Relaxed structures: TiSnS2Se2

In TiSnS2Se2, every Sn atom was replaced by Zr, W or Pt. Each began in the structure of TiSnS2Se2, and the atoms and the lattice relaxed within its symmetry.

TiSnS2Se2 (P-3m1), relaxed in r2SCAN+rVV10 (our DFT code):
{"group": "P-3m1", "cell": {"a": 3.637, "c": 11.981}, "sites": [["S", "2d", "1/3", "2/3", 0.1095], ["Se", "2d", "1/3", "2/3", 0.6366], ["Sn", "1b", 0, 0, 0.5], ["Ti", "1a", 0, 0, 0]]}

TiSnS2Se2 (P-3m1), relaxed in rVV10 (our DFT code):
{"group": "P-3m1", "cell": {"a": 3.692, "c": 11.898}, "sites": [["S", "2d", "1/3", "2/3", 0.1109], ["Se", "2d", "1/3", "2/3", 0.6417], ["Sn", "1b", 0, 0, 0.5], ["Ti", "1a", 0, 0, 0]]}

TiSnS2Se2 (P-3m1), relaxed in vdW-DF-cx (VASP):
{"group": "P-3m1", "cell": {"a": 3.611, "c": 11.783}, "sites": [["S", "2d", "1/3", "2/3", 0.1128], ["Se", "2d", "1/3", "2/3", 0.6422], ["Sn", "1b", 0, 0, 0.5], ["Ti", "1a", 0, 0, 0]]}

TiSnS2Se2 (P-3m1), relaxed in SCAN+rVV10 (VASP):
{"group": "P-3m1", "cell": {"a": 3.636, "c": 11.937}, "sites": [["S", "2d", "1/3", "2/3", 0.1096], ["Se", "2d", "1/3", "2/3", 0.6374], ["Sn", "1b", 0, 0, 0.5], ["Ti", "1a", 0, 0, 0]]}

TiSnS2Se2 (P-3m1), relaxed in rev-vdW-DF2 (CP2K):
{"group": "P-3m1", "cell": {"a": 3.663, "c": 11.845}, "sites": [["S", "2d", "1/3", "2/3", 0.1107], ["Se", "2d", "1/3", "2/3", 0.6424], ["Sn", "1b", 0, 0, 0.5], ["Ti", "1a", 0, 0, 0]]}

TiZrS2Se2 (P-3m1), relaxed in r2SCAN+rVV10 (our DFT code):
{"group": "P-3m1", "cell": {"a": 3.608, "c": 11.888}, "sites": [["S", "2d", "1/3", "2/3", 0.1115], ["Se", "2d", "1/3", "2/3", 0.6387], ["Ti", "1a", 0, 0, 0], ["Zr", "1b", 0, 0, 0.5]]}

TiZrS2Se2 (P-3m1), relaxed in rVV10 (our DFT code):
{"group": "P-3m1", "cell": {"a": 3.637, "c": 11.863}, "sites": [["S", "2d", "1/3", "2/3", 0.1133], ["Se", "2d", "1/3", "2/3", 0.6418], ["Ti", "1a", 0, 0, 0], ["Zr", "1b", 0, 0, 0.5]]}

TiZrS2Se2 (P-3m1), relaxed in vdW-DF-cx (VASP):
{"group": "P-3m1", "cell": {"a": 3.55, "c": 11.669}, "sites": [["S", "2d", "1/3", "2/3", 0.1162], ["Se", "2d", "1/3", "2/3", 0.6447], ["Ti", "1a", 0, 0, 0], ["Zr", "1b", 0, 0, 0.5]]}

TiZrS2Se2 (P-3m1), relaxed in SCAN+rVV10 (VASP):
{"group": "P-3m1", "cell": {"a": 3.608, "c": 11.885}, "sites": [["S", "2d", "1/3", "2/3", 0.1114], ["Se", "2d", "1/3", "2/3", 0.6387], ["Ti", "1a", 0, 0, 0], ["Zr", "1b", 0, 0, 0.5]]}

TiZrS2Se2 (P-3m1), relaxed in rev-vdW-DF2 (CP2K):
{"group": "P-3m1", "cell": {"a": 3.583, "c": 11.813}, "sites": [["S", "2d", "1/3", "2/3", 0.1139], ["Se", "2d", "1/3", "2/3", 0.6424], ["Ti", "1a", 0, 0, 0], ["Zr", "1b", 0, 0, 0.5]]}

TiWS2Se2 (P-3m1), unstable to distortion according to a learned potential, relaxed in rVV10 (our DFT code):
{"group": "P-3m1", "cell": {"a": 3.411, "c": 12.043}, "sites": [["S", "2d", "1/3", "2/3", 0.1198], ["Se", "2d", "1/3", "2/3", 0.6398], ["Ti", "1a", 0, 0, 0], ["W", "1b", 0, 0, 0.5]]}

TiWS2Se2 (P-3m1), unstable to distortion according to a learned potential, relaxed in vdW-DF-cx (VASP):
{"group": "P-3m1", "cell": {"a": 3.324, "c": 11.815}, "sites": [["S", "2d", "1/3", "2/3", 0.1231], ["Se", "2d", "1/3", "2/3", 0.6424], ["Ti", "1a", 0, 0, 0], ["W", "1b", 0, 0, 0.5]]}

TiWS2Se2 (P-3m1), unstable to distortion according to a learned potential, relaxed in SCAN+rVV10 (VASP):
{"group": "P-3m1", "cell": {"a": 3.36, "c": 11.986}, "sites": [["S", "2d", "1/3", "2/3", 0.1193], ["Se", "2d", "1/3", "2/3", 0.6369], ["Ti", "1a", 0, 0, 0], ["W", "1b", 0, 0, 0.5]]}

TiWS2Se2 (P-3m1), unstable to distortion according to a learned potential, relaxed in rev-vdW-DF2 (CP2K):
{"group": "P-3m1", "cell": {"a": 3.365, "c": 11.966}, "sites": [["S", "2d", "1/3", "2/3", 0.1202], ["Se", "2d", "1/3", "2/3", 0.6403], ["Ti", "1a", 0, 0, 0], ["W", "1b", 0, 0, 0.5]]}

TiPtS2Se2 (P-3m1), relaxed in r2SCAN+rVV10 (our DFT code):
{"group": "P-3m1", "cell": {"a": 3.571, "c": 11.293}, "sites": [["Pt", "1b", 0, 0, 0.5], ["S", "2d", "1/3", "2/3", 0.1189], ["Se", "2d", "1/3", "2/3", 0.6228], ["Ti", "1a", 0, 0, 0]]}

TiPtS2Se2 (P-3m1), relaxed in rVV10 (our DFT code):
{"group": "P-3m1", "cell": {"a": 3.634, "c": 11.108}, "sites": [["Pt", "1b", 0, 0, 0.5], ["S", "2d", "1/3", "2/3", 0.1215], ["Se", "2d", "1/3", "2/3", 0.6277], ["Ti", "1a", 0, 0, 0]]}

TiPtS2Se2 (P-3m1), relaxed in vdW-DF-cx (VASP):
{"group": "P-3m1", "cell": {"a": 3.564, "c": 10.809}, "sites": [["Pt", "1b", 0, 0, 0.5], ["S", "2d", "1/3", "2/3", 0.1254], ["Se", "2d", "1/3", "2/3", 0.6296], ["Ti", "1a", 0, 0, 0]]}

TiPtS2Se2 (P-3m1), relaxed in SCAN+rVV10 (VASP):
{"group": "P-3m1", "cell": {"a": 3.568, "c": 11.218}, "sites": [["Pt", "1b", 0, 0, 0.5], ["S", "2d", "1/3", "2/3", 0.1197], ["Se", "2d", "1/3", "2/3", 0.6212], ["Ti", "1a", 0, 0, 0]]}

TiPtS2Se2 (P-3m1), relaxed in rev-vdW-DF2 (CP2K):
{"group": "P-3m1", "cell": {"a": 3.588, "c": 11.038}, "sites": [["Pt", "1b", 0, 0, 0.5], ["S", "2d", "1/3", "2/3", 0.1221], ["Se", "2d", "1/3", "2/3", 0.6284], ["Ti", "1a", 0, 0, 0]]}

TiPtS2Se2 (P-3m1), held on the lattice of TiSnS2Se2, relaxed in r2SCAN+rVV10 (our DFT code):
{"group": "P-3m1", "cell": {"a": 3.638, "c": 11.97}, "sites": [["Pt", "1b", 0, 0, 0.5], ["S", "2d", "1/3", "2/3", 0.1102], ["Se", "2d", "1/3", "2/3", 0.6133], ["Ti", "1a", 0, 0, 0]]}

TiPtS2Se2 (P-3m1), held on the lattice of TiSnS2Se2, relaxed in rVV10 (our DFT code):
{"group": "P-3m1", "cell": {"a": 3.693, "c": 11.884}, "sites": [["Pt", "1b", 0, 0, 0.5], ["S", "2d", "1/3", "2/3", 0.1119], ["Se", "2d", "1/3", "2/3", 0.6176], ["Ti", "1a", 0, 0, 0]]}

TiPtS2Se2 (P-3m1), held on the lattice of TiSnS2Se2, relaxed in vdW-DF-cx (VASP):
{"group": "P-3m1", "cell": {"a": 3.612, "c": 11.765}, "sites": [["Pt", "1b", 0, 0, 0.5], ["S", "2d", "1/3", "2/3", 0.1136], ["Se", "2d", "1/3", "2/3", 0.6175], ["Ti", "1a", 0, 0, 0]]}

TiPtS2Se2 (P-3m1), held on the lattice of TiSnS2Se2, relaxed in SCAN+rVV10 (VASP):
{"group": "P-3m1", "cell": {"a": 3.638, "c": 11.932}, "sites": [["Pt", "1b", 0, 0, 0.5], ["S", "2d", "1/3", "2/3", 0.1104], ["Se", "2d", "1/3", "2/3", 0.6114], ["Ti", "1a", 0, 0, 0]]}

TiPtS2Se2 (P-3m1), held on the lattice of TiSnS2Se2, relaxed in rev-vdW-DF2 (CP2K):
{"group": "P-3m1", "cell": {"a": 3.665, "c": 11.827}, "sites": [["Pt", "1b", 0, 0, 0.5], ["S", "2d", "1/3", "2/3", 0.1116], ["Se", "2d", "1/3", "2/3", 0.6171], ["Ti", "1a", 0, 0, 0]]}
